Relaxed structures: Cu2HgSnTe4

In Cu2HgSnTe4, a fraction x of the Te atoms was replaced by Se. Every composition used one cell of 8 atoms with 4 of these sites, and the atoms and the lattice relaxed.

Cu2HgSnTe4 (I-42m), relaxed in AM05 (VASP):
{"group": "I-42m", "cell": {"a": 6.228, "c": 12.304}, "sites": [["Cu", "4d", 0, 0.5, 0.25], ["Hg", "2a", 0, 0, 0], ["Sn", "2b", 0, 0, 0.5], ["Te", "8i", 0.2485, 0.2485, 0.6435]]}

Cu2HgSnTe3Se (Cm), relaxed in optPBE-vdW (VASP):
{"group": "Cm", "cell": {"a": 8.875, "b": 8.875, "c": 7.566, "beta": 125.52}, "sites": [["Cu", "4b", 0.0005, 0.2635, 0.509], ["Hg", "2a", 0.494, 0.5, 0.9932], ["Se", "2a", 0.1064, 0.5, 0.7188], ["Sn", "2a", 0.0067, 0.5, 0.9904], ["Te", "2a", 0.1108, 0, 0.7077], ["Te", "4b", 0.1406, 0.2534, 0.286]]}

Cu2HgSnTe3Se (Cm), relaxed in HSE06 (our DFT code):
{"group": "Cm", "cell": {"a": 8.721, "b": 8.768, "c": 7.448, "beta": 125.4}, "sites": [["Cu", "4b", 0.4983, 0.2361, 0.4902], ["Hg", "2a", 0.0062, 0, 0.006], ["Se", "2a", 0.3914, 0, 0.2728], ["Sn", "2a", 0.4947, 0, 0.0094], ["Te", "2a", 0.3862, 0.5, 0.2875], ["Te", "4b", 0.3625, 0.2455, 0.7219]]}

Cu2HgSnTe3Se (Cm), relaxed in HISS (our DFT code):
{"group": "Cm", "cell": {"a": 8.668, "b": 8.725, "c": 7.417, "beta": 125.33}, "sites": [["Cu", "4b", 0.498, 0.236, 0.4902], ["Hg", "2a", 0.0065, 0, 0.006], ["Se", "2a", 0.3907, 0, 0.27], ["Sn", "2a", 0.4948, 0, 0.0093], ["Te", "2a", 0.3849, 0.5, 0.2852], ["Te", "4b", 0.3636, 0.2452, 0.7246]]}

Cu2HgSnTe2Se2 (Fmm2), relaxed in optPBE-vdW (VASP):
{"group": "Fmm2", "cell": {"a": 8.747, "b": 8.75, "c": 12.088}, "sites": [["Cu", "8b", 0.25, 0.25, 0.241], ["Hg", "4a", 0, 0, 0.0076], ["Se", "8d", 0.2424, 0, 0.6432], ["Sn", "4a", 0, 0, 0.5093], ["Te", "8c", 0, 0.2465, 0.3574]]}

Cu2HgSnTe2Se2 (Fmm2), relaxed in AM05 (VASP):
{"group": "Fmm2", "cell": {"a": 8.542, "b": 8.549, "c": 11.866}, "sites": [["Cu", "8b", 0.25, 0.25, 0.2591], ["Hg", "4a", 0, 0, 0.9921], ["Se", "8c", 0, 0.2442, 0.3564], ["Sn", "4a", 0, 0, 0.4907], ["Te", "8d", 0.2479, 0, 0.6431]]}

Cu2HgSnTe2Se2 (Fmm2), relaxed in r2SCAN+SOC (our DFT code):
{"group": "Fmm2", "cell": {"a": 8.562, "b": 8.585, "c": 11.919}, "sites": [["Cu", "8b", 0.25, 0.25, 0.2405], ["Hg", "4a", 0, 0, 0.0078], ["Se", "8d", 0.2434, 0, 0.6423], ["Sn", "4a", 0, 0, 0.5093], ["Te", "8c", 0, 0.2476, 0.3586]]}

Cu2HgSnTe2Se2 (Fmm2), relaxed in HISS (our DFT code):
{"group": "Fmm2", "cell": {"a": 8.512, "b": 8.629, "c": 11.876}, "sites": [["Cu", "8b", 0.25, 0.25, 0.2402], ["Hg", "4a", 0, 0, 0.0063], ["Se", "8d", 0.2406, 0, 0.6388], ["Sn", "4a", 0, 0, 0.5091], ["Te", "8c", 0, 0.2451, 0.3633]]}

Cu2HgSnTeSe3 (Cm), relaxed in optPBE-vdW (VASP):
{"group": "Cm", "cell": {"a": 8.596, "b": 8.601, "c": 7.301, "beta": 125.53}, "sites": [["Cu", "4b", 0.4921, 0.2365, 0.4915], ["Hg", "2a", 0.0017, 0, 0.0085], ["Se", "2a", 0.1067, 0.5, 0.7205], ["Se", "4b", 0.1412, 0.2578, 0.2858], ["Sn", "2a", 0.0143, 0.5, 0.0086], ["Te", "2a", 0.1107, 0, 0.7077]]}
